Relaxed structures: Fe

In pure Fe, every Fe atom was replaced by Mn, Co or Mo. Each began in the structure of Fe, and the atoms and the lattice relaxed within its symmetry.

Fe (Fm-3m), relaxed in LDA (VASP):
{"group": "Fm-3m", "cell": {"a": 3.377}, "sites": [["Fe", "4a", 0, 0, 0]]}

Mn (Fm-3m), relaxed in LDA (VASP):
{"group": "Fm-3m", "cell": {"a": 3.431}, "sites": [["Mn", "4a", 0, 0, 0]]}

Mo (Fm-3m), unstable to distortion according to a learned potential, relaxed in LDA (VASP):
{"group": "Fm-3m", "cell": {"a": 3.942}, "sites": [["Mo", "4a", 0, 0, 0]]}
